Relaxed structures: Fe2CoNi3

Films of Fe2CoNi3 with (100) faces were cut to different thicknesses. Each has the bulk's composition, and bare surfaces. Indices refer to the conventional cell of the ordered crystal (C2). The in-plane lattice was held at the bulk's, and all atoms relaxed.

The (100) surface of Fe2CoNi3 (C2), 4.1 Å film, spin-polarized, relaxed in PBE (VASP):
12
Lattice="4.3852 0 0 0 7.5111 0 0 0 15.0361" pbc="T T F"
Ni 2.975 0.021 6.493
Ni 0.764 3.729 6.542
Co 2.993 5.075 6.539
Ni 0.819 6.207 6.488
Fe 0.74 1.181 6.578
Fe 2.945 2.564 6.603
Fe 3.784 6.32 8.433
Co 3.735 1.32 8.497
Ni 1.525 2.452 8.548
Ni 3.754 3.777 8.543
Fe 1.603 4.936 8.458
Ni 1.579 7.484 8.494

The (100) surface of Fe2CoNi3 (C2), 6.1 Å film, spin-polarized, relaxed in PBE (VASP):
18
Lattice="4.3852 0 0 0 7.5111 0 0 0 17.0722" pbc="T T F"
Ni 2.971 0.018 6.521
Fe 0.768 1.183 6.546
Fe 2.962 2.56 6.524
Ni 0.768 3.733 6.523
Ni 0.785 6.203 6.517
Co 2.972 5.075 6.551
Co 3.755 1.297 8.536
Ni 1.562 2.471 8.536
Ni 3.755 3.763 8.536
Fe 1.562 4.945 8.536
Fe 3.755 6.325 8.536
Ni 1.562 7.499 8.536
Fe 2.357 1.183 10.526
Fe 0.162 2.56 10.548
Ni 2.356 3.733 10.549
Co 0.152 5.075 10.521
Ni 0.153 0.018 10.551
Ni 2.34 6.203 10.555

The (100) surface of Fe2CoNi3 (C2), 8.1 Å film, spin-polarized, relaxed in PBE (VASP):
24
Lattice="4.3852 0 0 0 7.5111 0 0 0 19.1084" pbc="T T F"
Ni 2.965 0.02 6.505
Ni 0.764 3.735 6.536
Co 2.97 5.069 6.541
Ni 0.792 6.204 6.495
Fe 0.752 1.189 6.554
Fe 2.952 2.564 6.556
Co 3.735 1.289 8.511
Fe 1.58 4.95 8.519
Fe 3.766 6.316 8.484
Ni 1.555 7.493 8.521
Ni 1.527 2.467 8.551
Ni 3.753 3.771 8.556
Ni 0.153 0.015 10.552
Fe 2.326 1.195 10.589
Fe 0.139 2.56 10.624
Ni 2.35 3.737 10.588
Co 0.171 5.044 10.597
Ni 2.378 6.223 10.558
Co 0.935 1.313 12.567
Ni 3.114 2.449 12.613
Ni 0.94 3.775 12.603
Fe 3.153 4.945 12.555
Fe 0.954 6.319 12.552
Ni 3.142 7.491 12.572
